Relaxed structures from a DFT study of Zn on Ti's site in BaTiO3 (P4mm)

They can include metastable forms and reference structures, such as a clean host or a free molecule. Learned potentials proposed many of the starting structures, and made any amorphous part.

A periodic cell (Ba12O36Ti11Zn, charge -2), relaxed in r2SCAN:
60
Lattice="-3.972 -7.944 -4.1134 3.972 -7.944 4.1134 -7.944 3.972 4.1134" pbc="T T T"
Ti -5.924 -5.956 -2.149
O -1.979 -11.946 -1.992
O -3.963 -9.959 -2.007
O -1.986 -8.048 -2.02
O -5.972 -7.943 -2
O -7.973 -5.952 -1.992
O -4.07 -5.952 -2.009
Ba -3.974 -7.943 -0.036
Ba -7.97 -3.954 -0.011
Ba -3.955 -3.977 -0.035
O -2.003 -13.895 0.103
O -5.95 -9.922 0.067
O -1.964 -9.937 0.106
O -9.933 -5.985 0.089
O -5.966 -5.937 0.105
O -5.934 -1.994 0.085
O -1.981 -1.979 0.132
O -1.991 -5.967 0.178
Ti -1.994 -9.932 1.968
Ti -5.967 -5.958 1.962
Ti -1.995 -5.963 1.999
Ti -9.949 -5.935 1.958
Zn -9.931 -1.983 1.99
Ti -5.997 -1.991 1.953
Ti -2.011 -1.988 2.016
O -5.949 -11.932 2.075
O -2.003 -11.899 2.114
O 1.994 -11.817 2.105
O -7.956 -9.928 2.07
Ti -5.967 -9.93 2.058
O -3.944 -9.919 2.065
O 0.002 -9.905 2.103
O -1.99 -7.954 2.13
O -5.945 -7.92 2.074
O 1.991 -7.914 2.124
O -7.923 -5.978 2.104
O -3.976 -5.967 2.127
O -0.005 -5.963 2.119
O -5.929 -3.976 2.105
O -1.99 -3.982 2.13
O -7.853 -1.992 2.09
O -3.946 -1.994 2.113
O -5.939 -0.006 2.104
O -5.956 -9.928 3.978
Ba -7.932 -11.901 4.106
Ba -7.923 -7.96 4.102
Ba -3.998 -7.96 4.109
Ba 0.008 -7.947 4.099
Ba -7.958 -3.961 4.073
Ba -3.966 -3.961 4.106
Ba -0.011 -3.964 4.099
Ba -7.965 -0.004 4.081
Ba -3.967 -0.01 4.097
O -1.99 -5.978 4.221
O -5.961 -5.931 4.207
O -5.968 -1.987 4.213
Ti -5.963 -5.98 6.075
Ti -1.973 -5.962 6.082
Ti -5.968 -1.983 6.076
O -3.962 -5.936 6.225

A periodic cell (Ba12O36Ti11Zn), relaxed in r2SCAN:
60
Lattice="-3.972 -7.944 -4.1134 3.972 -7.944 4.1134 -7.944 3.972 4.1134" pbc="T T T"
Ti -6.184 -5.945 -2.071
O -2 -11.913 -2
O -3.945 -9.912 -2.006
O -1.995 -7.991 -2.007
O -3.127 -7.004 -2.019
O -7.971 -5.899 -2.004
O -5.941 -7.882 -1.944
Ba -0.067 -7.891 -0.051
Ba -0.075 -3.971 -0.032
Ba -8.008 -3.93 0
Ba -3.933 -3.949 0.012
O -1.967 -9.962 0.126
O -5.956 -9.911 0.081
Ba -4.008 -7.996 0.12
O -5.924 -5.915 0.05
O -5.925 -1.985 0.084
O -1.918 -13.9 0.206
O -1.975 -5.911 0.236
O -1.99 -1.944 0.168
Ti -9.996 -6.057 1.936
Ti -5.975 -1.988 1.939
Zn -9.729 -1.7 1.864
Ti -1.999 -9.911 1.979
Ti -5.983 -5.946 1.951
Ti -2.01 -5.91 2.014
Ti -2.01 -1.935 2.04
O -1.834 -11.99 2.148
O 1.895 -11.756 2.099
Ti -6.033 -9.985 2.063
O -3.905 -9.987 2.085
O -7.965 -9.906 2.063
O 0.006 -9.851 2.1
O -1.999 -7.956 2.132
O 1.979 -7.897 2.093
O -5.99 -7.844 2.06
O -7.989 -5.882 2.063
O -3.997 -5.927 2.13
O -5.944 -3.927 2.084
O -3.944 -1.958 2.112
O -7.826 -1.934 2.075
O -5.928 0.044 2.094
O 0.018 -5.944 2.164
O -1.976 -3.947 2.157
O -5.935 -9.847 3.94
Ba -3.993 -7.928 4.036
Ba -7.97 -7.939 4.062
Ba -0.009 -7.94 4.09
Ba -3.998 -3.936 4.073
Ba -0.038 -3.945 4.109
Ba -3.989 -0.025 4.111
O -2.006 -5.957 4.23
O -6.005 -5.902 4.176
O -5.991 -1.961 4.228
O -5.999 1.947 4.188
Ti -6.046 -5.929 6.024
Ti -2.106 -5.994 6.077
Ti -6.01 -2.011 6.06
O -3.985 -5.957 6.176
O -2.017 -3.968 6.197
Ba -4.035 -3.999 8.135

A periodic cell (Ba12O36Ti11Zn, charge +2), relaxed in r2SCAN:
60
Lattice="-3.972 -7.944 -4.1134 3.972 -7.944 4.1134 -7.944 3.972 4.1134" pbc="T T T"
O -2.976 -7.091 -2.09
O -1.988 -11.932 -2.003
O -3.942 -9.93 -1.994
Ti -6.211 -5.955 -2.042
O -7.995 -5.92 -1.994
O -5.9 -7.87 -1.94
O -1.956 -8.055 -1.834
Ba -0.072 -3.968 -0.051
Ba -0.037 -7.891 -0.026
O -5.917 -5.918 0.039
Ba -8.029 -3.925 0.012
Ba -3.934 -3.929 0.017
O -1.964 -9.972 0.137
O -5.965 -9.913 0.087
Ba -3.999 -7.99 0.112
O -9.982 -5.966 0.102
O -5.934 -1.975 0.074
O -1.991 -5.907 0.219
O -1.99 -1.932 0.169
O -1.899 -13.883 0.252
Ti -10.008 -6.098 1.936
Ti -5.982 -1.957 1.933
Zn -9.711 -1.664 1.868
Ti -6.039 -9.957 2.031
Ti -2.001 -9.917 2.002
O -5.997 -7.88 2.041
Ti -5.998 -5.915 1.966
Ti -2.011 -5.926 2
Ti -2.015 -1.955 2.023
O -5.985 -11.903 2.076
O 1.902 -11.751 2.108
O -3.936 -9.936 2.091
O 0.001 -9.867 2.099
O -1.983 -7.944 2.131
O 1.959 -7.898 2.082
O -7.969 -5.901 2.062
O -3.993 -5.943 2.118
O 0.016 -5.929 2.149
O -5.931 -3.951 2.063
O -1.979 -3.932 2.143
O -7.828 -1.975 2.076
O -3.947 -1.946 2.108
O -5.953 0.038 2.085
O -1.892 -11.951 2.167
O -5.964 -9.834 3.97
Ba -3.994 -7.916 4.036
Ba -7.969 -7.935 4.062
Ba -0.007 -7.93 4.094
Ba -0.03 -3.95 4.12
Ba -4.002 -3.941 4.066
Ba -4.003 -0.013 4.097
O -6.005 -5.914 4.161
O -2.008 -5.947 4.228
O -5.987 -1.961 4.211
Ti -6.039 -5.919 6.01
Ti -6.001 -2.006 6.032
Ti -2.114 -5.973 6.064
O -4 -5.942 6.169
O -4.004 -1.972 6.169
Ba -4.058 -4.005 8.097

A periodic cell (Ba12O36Ti11Zn, charge +1, atomic moments summing to 0.9 μB), relaxed in r2SCAN:
60
Lattice="-3.972 -7.944 -4.1134 3.972 -7.944 4.1134 -7.944 3.972 4.1134" pbc="T T T"
O -2.973 -7.075 -2.083
Ti -6.196 -5.943 -2.074
O -1.998 -11.926 -2.005
O -3.931 -9.9 -2
O -5.894 -7.867 -1.952
O -7.982 -5.914 -2.003
O -1.948 -8.003 -1.917
Ba -0.022 -7.891 -0.015
O -5.922 -5.922 0.046
Ba -0.059 -3.961 -0.037
Ba -7.977 -3.92 -0.007
Ba -3.96 -3.921 0.018
O -5.962 -9.911 0.1
O -1.978 -9.931 0.105
Ba -4.045 -7.995 0.143
O -9.964 -5.953 0.106
O -5.928 -1.965 0.076
O -1.917 -13.892 0.208
O -2.005 -5.921 0.202
O -1.993 -1.938 0.157
Ti -9.998 -6.112 1.944
Ti -5.962 -1.973 1.932
Zn -9.675 -1.65 1.882
Ti -6.04 -9.976 2.039
Ti -2.002 -9.893 1.982
Ti -5.995 -5.927 1.962
Ti -2.015 -5.907 1.989
Ti -2.007 -1.947 2.018
O -1.87 -11.964 2.137
O -5.984 -11.905 2.094
O 1.878 -11.747 2.112
O -3.933 -9.952 2.097
O -7.968 -9.913 2.071
O -0.006 -9.853 2.088
O -5.982 -7.867 2.076
O -1.999 -7.947 2.119
O 1.966 -7.895 2.083
O -7.98 -5.886 2.067
O -3.991 -5.926 2.116
O 0.015 -5.937 2.135
O -5.934 -3.935 2.082
O -1.967 -3.939 2.133
O -7.808 -1.955 2.085
O -3.931 -1.933 2.11
O -5.936 0.049 2.104
O -5.973 -9.865 4.004
Ba -3.981 -7.908 4.032
Ba -7.964 -7.925 4.061
Ba -0.023 -7.93 4.083
Ba -3.984 -3.937 4.061
Ba -0.045 -3.948 4.108
Ba -3.984 -0.016 4.113
O -5.998 -5.901 4.171
O -2.008 -5.95 4.226
O -5.974 -1.957 4.219
Ti -6.05 -5.922 6.014
Ti -6.007 -2.009 6.045
Ti -2.111 -5.982 6.063
O -3.995 -5.95 6.176
Ba -4.065 -4.017 8.088

A periodic cell (Ba12O36Ti11Zn), relaxed in r2SCAN:
60
Lattice="-3.972 -7.944 -4.1134 3.972 -7.944 4.1134 -7.944 3.972 4.1134" pbc="T T T"
Ti -6.057 -5.969 -2.185
O -3.949 -9.943 -2.052
O -3.974 -5.951 -2.096
O -1.959 -11.936 -2.02
O -1.894 -8.094 -1.957
O -5.959 -7.935 -2.023
O -7.926 -5.93 -2.027
Ba -0.07 -11.815 -0.073
Ba -3.929 -7.934 -0.063
Ba -3.942 -3.988 -0.063
O -5.917 -9.918 0.012
Ba -7.945 -3.986 0.003
O -1.978 -13.892 0.099
O -9.91 -5.963 0.055
O -5.89 -5.98 0.066
O -5.895 -1.996 0.077
O -1.998 -1.977 0.091
O -2.032 -9.934 0.157
O -1.949 -5.969 0.176
Ti -5.989 -9.927 1.799
Ti -9.965 -5.929 1.928
Ti -5.922 -2.006 1.937
Ti -2.006 -1.998 1.932
Ti -2.036 -9.946 2.003
O -7.86 -5.993 2.046
Ti -5.961 -5.962 1.952
Ti -2.008 -5.976 2.019
O -7.77 -1.994 2.044
O -1.996 -11.907 2.127
O -5.919 -11.844 2.149
O -7.869 -9.92 2.077
O 0.017 -9.917 2.071
O -5.912 -7.996 2.143
O -1.978 -7.94 2.142
O 2.016 -7.908 2.091
O -3.93 -5.98 2.108
O 0.041 -5.957 2.107
O -5.894 -3.997 2.072
O -1.97 -3.963 2.104
O -3.924 -1.992 2.099
O -5.902 0.03 2.077
O -3.991 -9.92 2.189
O -9.833 0.142 2.152
Zn -9.661 -1.989 2.328
Ba -3.983 -7.938 4.122
Ba 0 -7.948 4.059
Ba -7.915 -4.003 4.11
Ba -3.991 -3.991 4.076
Ba 0.01 -3.978 4.058
Ba -7.912 0.005 4.103
Ba -3.984 0.014 4.072
O -5.939 -5.951 4.174
O -1.97 -5.936 4.21
O -5.928 -1.985 4.201
O -6.955 -9.921 4.999
Ti -6.002 -5.997 6.057
Ti -2.027 -5.975 6.081
Ti -5.977 -1.99 6.058
O -3.907 -5.922 6.178
Ba -4.034 -4.054 8.149

A periodic cell (Ba26O78Ti25Zn, charge -2), relaxed in r2SCAN:
130
Lattice="11.9159 3.972 0 0 11.9159 -4.1134 3.972 0 12.3402" pbc="T T T"
O 5.979 13.898 -4.022
Ti 5.942 9.936 -2.161
Ti 9.925 9.932 -2.156
Ti 1.97 9.967 -2.171
Ti 9.908 13.907 -2.163
O 1.988 7.912 -2.012
O 5.962 7.934 -2.008
O 3.989 9.907 -2.016
O 7.949 9.916 -2.008
O 11.911 9.917 -2.008
O 1.987 11.815 -2.028
O 5.978 11.897 -2.013
O 9.928 11.902 -2.007
O 7.976 13.89 -2.002
O 11.91 13.878 -2.015
O 1.986 1.982 -0.153
Ba 3.944 3.945 -0.017
Ba 7.94 3.97 -0.029
Ba 3.968 7.942 -0.033
Ba 7.94 7.942 -0.03
Ba 11.942 7.919 -0.018
Ba 3.955 11.936 -0.048
Ba 7.935 11.924 -0.028
Ba 11.918 11.916 -0.036
O 1.983 5.975 0.091
O 5.948 5.954 0.1
O 9.904 5.96 0.087
O 1.988 9.927 0.108
O 5.953 9.935 0.103
O 9.93 9.931 0.106
O 9.942 13.909 0.109
Ti 1.995 5.92 1.945
Ti 5.971 5.95 1.948
Ti 9.96 5.955 1.944
Ti 9.933 9.925 1.949
Zn 1.979 1.99 1.97
Ti 5.918 1.986 1.951
Ti 1.985 9.913 1.953
Ti 5.953 9.928 1.952
Ti 9.931 13.9 1.954
O 4.074 1.982 2.092
O 5.972 3.98 2.097
O 9.911 3.964 2.097
O 1.983 4.075 2.094
O 3.976 5.983 2.101
O 7.909 5.97 2.109
O 11.807 5.964 2.09
O 1.984 7.987 2.114
O 5.957 7.959 2.096
O 9.905 7.966 2.099
O 3.976 9.948 2.101
O 7.939 9.948 2.102
O 11.899 9.957 2.1
O 5.956 11.916 2.101
O 9.924 11.93 2.103
O 11.916 13.917 2.102
Ba 3.96 3.95 4.064
Ba 7.934 3.965 4.082
Ba 11.932 3.985 4.057
Ba 3.97 7.944 4.077
Ba 7.939 7.945 4.077
Ba 11.93 7.928 4.059
Ba 3.984 11.927 4.093
Ba 7.927 11.93 4.089
Ba 11.915 11.915 4.079
O 5.966 1.986 4.245
O 5.946 5.954 4.221
O 9.915 5.958 4.226
O 5.956 9.916 4.215
O 9.933 9.927 4.222
O 13.898 9.938 4.23
O 9.948 13.902 4.22
O 13.905 13.904 4.231
O 1.979 1.99 4.282
Ti 5.951 1.985 6.117
Ti 13.896 5.947 6.094
Ti 5.95 5.958 6.068
Ti 9.924 5.953 6.068
Ti 5.951 9.94 6.07
Ti 9.923 9.931 6.065
Ti 13.899 9.921 6.071
Ti 9.919 13.903 6.074
Ti 13.897 13.905 6.074
O 3.971 1.993 6.227
O 7.958 1.994 6.216
O 5.955 3.981 6.213
O 9.928 3.979 6.217
O 13.899 3.979 6.234
O 3.968 5.955 6.218
O 7.939 5.959 6.217
O 11.898 5.963 6.226
O 5.957 7.934 6.208
O 9.928 7.946 6.217
O 13.898 7.956 6.233
O 3.975 9.928 6.22
O 7.949 9.927 6.217
O 11.914 9.929 6.216
O 5.958 11.885 6.179
O 9.932 11.911 6.219
O 13.903 11.916 6.225
O 11.93 13.899 6.215
Ba 3.985 3.963 8.209
Ba 7.926 3.962 8.205
Ba 11.912 3.971 8.198
Ba 3.97 7.947 8.198
Ba 7.937 7.945 8.195
Ba 11.909 7.946 8.199
Ba 7.913 11.943 8.208
Ba 11.911 11.917 8.197
O 5.961 1.985 8.294
O 5.953 5.967 8.323
O 9.921 5.957 8.337
O 13.882 5.961 8.341
O 5.958 9.909 8.308
O 9.928 9.93 8.333
O 13.898 9.93 8.338
O 13.906 13.903 8.329
Ti 5.952 5.976 10.18
Ti 9.919 5.957 10.185
Ti 13.9 5.961 10.193
O 3.943 1.983 10.292
Ti 5.952 2.001 10.28
O 7.977 1.981 10.293
O 5.959 3.986 10.295
O 9.932 3.966 10.337
O 13.902 3.971 10.34
O 7.946 5.946 10.332
O 11.903 5.951 10.327
O 13.898 7.939 10.339
Ba 3.996 0.027 12.323

A periodic cell (Ba26O78Ti25Zn), relaxed in r2SCAN:
130
Lattice="11.9159 3.972 0 0 11.9159 -4.1134 3.972 0 12.3402" pbc="T T T"
O 5.975 13.889 -4.01
Ti 1.923 9.803 -2.169
Ti 5.929 9.936 -2.143
Ti 9.906 9.911 -2.141
Ti 9.901 13.882 -2.136
O 1.961 7.928 -2.006
O 5.919 7.943 -1.996
O 7.928 9.909 -1.992
O 11.902 9.905 -1.992
O 3.911 9.987 -1.997
O 1.928 11.866 -1.974
O 5.98 11.893 -1.998
O 9.921 11.9 -1.984
O 7.977 13.898 -1.981
O 11.913 13.883 -1.995
O 2.022 2.026 -0.177
Ba 3.969 3.966 -0.072
Ba 7.916 3.941 -0.042
Ba 3.945 7.944 -0.031
Ba 7.91 7.937 -0.033
Ba 11.905 7.917 -0.043
Ba 3.941 11.937 -0.008
Ba 7.919 11.898 -0.002
Ba 11.882 11.892 -0.012
O 5.928 5.945 0.121
O 1.965 5.968 0.096
O 1.971 9.888 0.148
O 5.936 9.91 0.121
O 9.917 9.885 0.138
O 9.985 5.922 0.204
O 9.919 13.869 0.15
Zn 2.211 2.239 1.865
Ti 1.923 5.958 1.942
Ti 5.948 1.975 1.959
Ti 5.83 5.934 1.964
Ti 9.695 5.907 2.037
Ti 1.977 9.896 1.988
Ti 5.927 9.904 1.969
Ti 9.915 9.913 1.98
Ti 9.902 13.862 2.001
O 0.812 0.955 2.09
O 4.102 1.989 2.116
O 5.981 3.982 2.112
O 1.9 4.099 2.124
O 3.954 5.941 2.104
O 7.908 5.963 2.112
O 1.983 7.942 2.139
O 5.939 7.915 2.114
O 3.97 9.908 2.123
O 7.952 9.852 2.119
O 11.883 9.961 2.116
O 5.963 11.872 2.122
O 9.896 11.872 2.128
O 7.949 13.879 2.135
O 11.901 13.859 2.143
O 9.925 3.983 2.163
O 10.051 7.84 2.151
O 13.888 15.857 2.159
Ba 3.959 3.938 4.117
Ba 7.901 3.915 4.145
Ba 3.949 7.922 4.104
Ba 7.918 7.938 4.122
Ba 11.939 7.93 4.141
Ba 3.972 11.897 4.103
Ba 7.913 11.897 4.106
Ba 11.9 11.896 4.108
Ba 11.898 3.886 4.234
O 5.937 5.937 4.227
O 9.974 5.929 4.181
O 5.951 9.886 4.224
O 9.921 9.896 4.239
O 9.937 13.875 4.223
O 13.888 13.873 4.238
O 5.96 1.964 4.279
O 13.889 9.921 4.259
O 1.988 2.004 4.363
Ti 5.935 5.935 6.077
Ti 9.926 5.938 6.078
Ti 13.894 5.936 6.14
Ti 5.939 9.895 6.071
Ti 9.909 9.917 6.082
Ti 13.887 9.901 6.093
Ti 9.898 13.875 6.073
Ti 13.87 13.868 6.071
Ti 5.934 1.959 6.155
O 5.947 3.966 6.232
O 9.913 3.955 6.237
O 3.964 5.94 6.23
O 7.949 5.937 6.201
O 5.954 7.912 6.215
O 9.914 7.917 6.222
O 3.961 9.887 6.207
O 7.935 9.906 6.231
O 11.897 9.902 6.234
O 5.948 11.867 6.188
O 9.917 11.892 6.233
O 13.881 11.898 6.248
O 11.914 13.881 6.225
O 3.97 1.963 6.272
O 11.876 5.943 6.259
O 13.891 7.947 6.281
Ba 3.943 11.859 8.121
Ba 3.971 3.943 8.216
Ba 7.922 3.942 8.206
Ba 11.894 3.947 8.225
Ba 3.937 7.907 8.191
Ba 7.933 7.918 8.197
Ba 11.89 7.935 8.222
Ba 7.903 11.916 8.215
Ba 11.899 11.899 8.211
O 5.957 1.964 8.296
O 9.913 5.946 8.347
O 5.945 5.963 8.331
O 5.932 9.877 8.323
O 13.861 5.946 8.366
O 9.902 9.919 8.355
O 13.883 9.916 8.364
O 13.89 13.893 8.363
Ti 5.937 5.894 10.177
Ti 9.909 5.948 10.187
Ti 13.888 5.939 10.191
Ti 5.94 1.944 10.274
O 3.933 1.972 10.299
O 7.971 1.967 10.285
O 5.95 3.989 10.277
O 9.916 3.962 10.338
O 13.873 3.955 10.339
O 7.927 5.95 10.34
O 11.892 5.954 10.368
O 13.883 7.926 10.363

A periodic cell (Ba12O36Ti11Zn), relaxed in HSE06:
60
Lattice="-3.972 -7.944 -4.1134 3.972 -7.944 4.1134 -7.944 3.972 4.1134" pbc="T T T"
Ti -6.211 -5.944 -2.083
O -1.994 -11.916 -1.994
O -3.937 -9.927 -1.992
O -1.99 -8.009 -1.996
O -3.076 -7.035 -2.02
O -7.977 -5.896 -2.003
O -5.948 -7.877 -1.926
Ba -0.068 -7.895 -0.067
Ba -0.073 -3.961 -0.042
Ba -8.01 -3.926 -0.006
Ba -3.941 -3.925 0.021
O -5.95 -9.908 0.109
Ba -4.01 -8.011 0.11
O -5.92 -5.91 0.065
O -5.916 -1.978 0.105
O -1.919 -13.903 0.236
O -1.955 -9.965 0.152
O -1.989 -1.941 0.209
O -1.964 -5.898 0.259
Zn -9.717 -1.691 1.806
Ti -10.005 -6.08 1.91
Ti -5.992 -5.952 1.913
Ti -5.983 -1.995 1.915
Ti -6.059 -10.009 2.046
Ti -2.005 -9.91 1.958
Ti -2.02 -5.908 1.998
Ti -2.024 -1.937 2.029
O -5.989 -11.909 2.093
O 1.898 -11.746 2.107
O -3.883 -9.987 2.087
O -7.965 -9.905 2.071
O 0.016 -9.848 2.112
O -1.996 -7.959 2.129
O 1.98 -7.894 2.111
O -5.985 -7.822 2.052
O -7.979 -5.882 2.06
O -3.995 -5.919 2.131
O -5.936 -3.919 2.091
O -3.937 -1.952 2.133
O -7.813 -1.931 2.077
O -5.928 0.049 2.097
O -1.829 -11.999 2.162
O 0.021 -5.942 2.174
O -1.979 -3.946 2.169
O -5.923 -9.83 3.908
Ba -7.981 -7.927 4.031
Ba -3.993 -7.918 3.992
Ba -0.02 -7.942 4.073
Ba -3.998 -3.936 4.068
Ba -0.045 -3.933 4.097
Ba -3.989 -0.032 4.11
O -2.009 -5.957 4.249
O -6.012 -5.895 4.197
O -6 1.935 4.209
O -5.997 -1.965 4.258
Ti -6.061 -5.933 5.998
Ti -6.025 -2.026 6.048
Ti -2.13 -6.008 6.053
O -3.983 -5.952 6.186
Ba -4.032 -4.003 8.153

A periodic cell (Ba12O36Ti11Zn, charge -2), relaxed in HSE06:
60
Lattice="-3.972 -7.944 -4.1134 3.972 -7.944 4.1134 -7.944 3.972 4.1134" pbc="T T T"
Ti -5.924 -5.957 -2.168
O -1.978 -11.95 -1.984
O -3.96 -9.961 -1.996
O -1.981 -8.067 -2.013
O -5.972 -7.944 -1.991
O -7.975 -5.952 -1.987
O -4.087 -5.952 -2.006
Ba -3.954 -3.974 -0.053
Ba -3.98 -7.951 -0.049
Ba -7.977 -3.957 -0.036
O -2.006 -13.896 0.13
O -5.946 -9.923 0.109
O -1.962 -9.939 0.136
O -9.936 -5.99 0.118
O -5.965 -5.936 0.132
O -5.93 -1.993 0.114
O -1.991 -5.964 0.197
O -1.98 -1.978 0.168
Ti -1.997 -9.931 1.946
Ti -5.972 -5.957 1.94
Ti -9.957 -5.935 1.938
Ti -6.001 -1.991 1.934
Ti -2 -5.963 1.973
Zn -9.936 -1.986 1.963
Ti -2.02 -1.989 1.999
O -5.949 -11.933 2.08
O -2.001 -11.896 2.12
O 1.994 -11.794 2.108
O -7.952 -9.927 2.077
Ti -5.974 -9.931 2.054
O -3.935 -9.919 2.077
O 0.004 -9.902 2.109
O -5.942 -7.916 2.08
O -1.989 -7.95 2.131
O 1.994 -7.909 2.134
O -7.914 -5.98 2.109
O -3.969 -5.966 2.128
O -0.004 -5.963 2.122
O -5.928 -3.976 2.108
O -1.988 -3.983 2.136
O -7.831 -1.992 2.092
O -3.936 -1.995 2.125
O -5.937 -0.003 2.107
O -5.955 -9.927 3.983
Ba -7.925 -7.961 4.078
Ba -4 -7.96 4.085
Ba 0.007 -7.949 4.08
Ba -7.959 -3.961 4.056
Ba -3.965 -3.957 4.093
Ba -0.017 -3.96 4.084
Ba -7.968 -0.003 4.062
Ba -3.968 -0.015 4.084
O -1.988 -5.979 4.248
O -5.959 -5.926 4.233
O -5.968 -1.987 4.242
Ti -5.965 -5.979 6.052
Ti -1.973 -5.965 6.061
Ti -5.976 -1.983 6.056
O -3.956 -5.935 6.23
Ba -3.963 -3.959 8.197

A periodic cell (Ba12O36Ti11Zn, charge -1, net moment 1 μB), relaxed in HSE06:
60
Lattice="-3.972 -7.944 -4.1134 3.972 -7.944 4.1134 -7.944 3.972 4.1134" pbc="T T T"
Ti -6.085 -5.907 -2.195
O -1.973 -11.95 -2.003
O -3.95 -9.959 -1.997
O -1.977 -8.059 -2.015
O -5.843 -7.836 -1.991
O -4.079 -6.042 -2.002
O -7.941 -5.949 -1.99
Ba -3.982 -7.97 0.004
Ba -3.965 -3.972 -0.014
Ba -7.986 -3.944 -0.022
O -2.029 -13.869 0.112
O -5.936 -9.916 0.09
O -1.955 -9.944 0.147
O -9.932 -5.979 0.108
O -5.97 -5.917 0.149
O -5.914 -1.992 0.117
O -1.995 -5.965 0.197
O -1.965 -1.973 0.173
Ti -2.006 -9.92 1.949
Ti -5.983 -5.954 1.943
Ti -9.964 -5.924 1.925
Ti -5.994 -1.986 1.937
Ti -2.011 -5.992 1.969
Ti -1.994 -2.054 2.005
Zn -9.869 -1.998 1.959
O -1.933 -11.929 2.124
O 1.946 -11.828 2.11
O -7.941 -9.93 2.072
Ti -6.002 -9.94 2.059
O -3.906 -9.949 2.086
O 0.011 -9.897 2.118
O -1.981 -7.954 2.131
O -5.93 -7.921 2.077
O 1.995 -7.917 2.126
O -7.905 -5.975 2.116
O -3.952 -5.964 2.134
O -0.008 -5.958 2.113
O -5.9 -3.958 2.12
O -1.986 -3.96 2.125
O -7.818 -1.984 2.09
O -3.893 -1.929 2.125
O -5.926 0.012 2.109
O -5.957 -9.932 3.971
Ba -7.94 -7.955 4.047
Ba -4.018 -7.97 4.08
Ba 0.004 -7.956 4.074
Ba -7.955 -3.965 4.053
Ba -3.981 -3.954 4.098
Ba -0.031 -3.945 4.075
Ba -7.967 -0.008 4.06
Ba -3.967 -0.013 4.104
O -1.988 -5.978 4.243
O -5.968 -5.937 4.243
O -5.965 -1.982 4.239
Ti -6.013 -5.989 6.052
Ti -2.052 -5.973 6.052
Ti -5.999 -1.976 6.053
O -3.951 -5.958 6.22
O -1.975 -3.998 6.185
Ba -3.983 -3.961 8.177

A periodic cell (Ba12O36Ti11Zn, charge +2), relaxed in HSE06:
60
Lattice="-3.972 -7.944 -4.1134 3.972 -7.944 4.1134 -7.944 3.972 4.1134" pbc="T T T"
O -2.816 -6.979 -2.431
Ti -6.213 -5.939 -2.136
O -1.985 -11.896 -2.014
O -3.921 -9.903 -2.008
O -5.877 -7.887 -1.965
Zn -1.62 -5.543 -1.64
Ba -0.028 -7.894 -0.015
Ba -7.967 -3.927 -0.018
Ba -4.006 -3.87 0.019
O -5.952 -9.911 0.053
O -2.012 -9.931 0.145
Ba -3.998 -7.935 0.062
O -9.95 -5.97 0.114
O -5.926 -5.979 0.109
Ba 0.032 -3.866 0.053
O -5.924 -1.962 0.11
O -1.944 -13.908 0.177
O -2.041 -5.926 0.204
O -2.008 -1.95 0.154
Ti -6.039 -9.926 1.822
Ti -9.997 -6.081 1.917
Ti -5.959 -1.851 1.928
Ti -2.036 -1.896 1.948
Ti -2.037 -9.846 1.956
O 1.948 -7.902 2.044
Ti -6.032 -5.852 1.951
Ti -2.082 -5.856 2.027
O -4.005 -13.869 2.079
O -1.855 -12.038 2.15
O 1.872 -11.727 2.091
O -3.983 -9.987 2.143
O -7.922 -9.942 2.075
O -0.024 -9.854 2.073
O -2.027 -7.978 2.111
O -3.959 -5.957 2.136
O -7.943 -5.928 2.085
O 0.031 -5.925 2.113
O -9.821 -3.985 2.103
O -5.928 -4.009 2.073
O -1.978 -3.961 2.128
O -7.755 -1.943 2.128
O -3.917 -1.947 2.117
O -5.908 0.04 2.08
O -5.95 -8.059 2.164
Ba -0.046 -7.909 4.027
Ba -4.033 -3.942 4.04
Ba -7.996 -7.944 4.051
Ba -4.02 -7.932 4.054
Ba -0.02 -3.947 4.071
Ba -3.999 0.021 4.088
O -2.011 -5.951 4.188
O -6.014 -5.922 4.165
O -5.951 -1.946 4.24
O -6.275 -10.257 4.632
Ti -6.096 -5.944 5.972
Ti -2.119 -5.908 6.004
Ti -6.032 -2.022 6.03
O -3.97 -5.971 6.148
O -2.006 -3.994 6.184
Ba -4.127 -4.061 7.997

A periodic cell (Ba12O36Ti11Zn, charge +1, net moment 1 μB), relaxed in HSE06:
60
Lattice="-3.972 -7.944 -4.1134 3.972 -7.944 4.1134 -7.944 3.972 4.1134" pbc="T T T"
Ti -6.213 -5.937 -2.099
O -1.992 -11.935 -1.987
O -3.916 -9.9 -1.97
O -2.864 -7.129 -1.989
O -7.982 -5.9 -2.004
O -5.889 -7.853 -1.93
Ba -7.957 -3.92 -0.051
Ba -0.079 -3.962 -0.041
Ba -3.967 -3.91 0.016
O -5.964 -9.91 0.125
O -1.955 -9.925 0.097
O -5.93 -5.899 0.065
O -5.92 -1.959 0.108
O -1.915 -13.904 0.218
Ba -4.097 -8.017 0.155
O -9.971 -5.951 0.154
O -2.007 -5.921 0.218
O -1.988 -1.927 0.211
Zn -9.642 -1.592 1.752
Ti -2.009 -9.89 1.928
Ti -6.032 -5.944 1.922
Ti -5.98 -1.986 1.916
Ti -10.015 -6.155 1.959
Ti -2.047 -5.905 1.96
Ti -2.035 -1.948 2.025
O -1.842 -11.982 2.136
O -5.989 -11.903 2.101
O 1.864 -11.734 2.135
Ti -6.088 -10.02 2.053
O -3.872 -9.971 2.079
O -7.963 -9.91 2.081
O 0.008 -9.835 2.093
O -1.998 -7.95 2.106
O 1.98 -7.9 2.109
O -5.981 -7.815 2.066
O -7.956 -5.89 2.077
O -3.97 -5.918 2.121
O 0.02 -5.944 2.148
O -9.838 -4.03 2.093
O -5.928 -3.907 2.087
O -1.971 -3.934 2.142
O -7.809 -1.944 2.094
O -3.924 -1.926 2.128
O -5.938 0.062 2.12
O -5.954 -9.858 3.949
Ba 3.858 -7.989 4.001
Ba -7.971 -7.921 4.041
Ba -3.974 -7.897 3.96
Ba -0.035 -7.932 4.072
Ba -7.958 -3.916 4.085
Ba -3.997 -3.938 4.05
Ba -0.072 -3.948 4.105
Ba -3.995 -0.027 4.102
O -5.998 -5.893 4.201
O -2.018 -5.958 4.252
O -5.986 -1.964 4.26
Ti -6.065 -5.927 5.996
Ti -6.039 -2.038 6.047
Ti -2.133 -6.008 6.05
O -3.99 -5.944 6.205
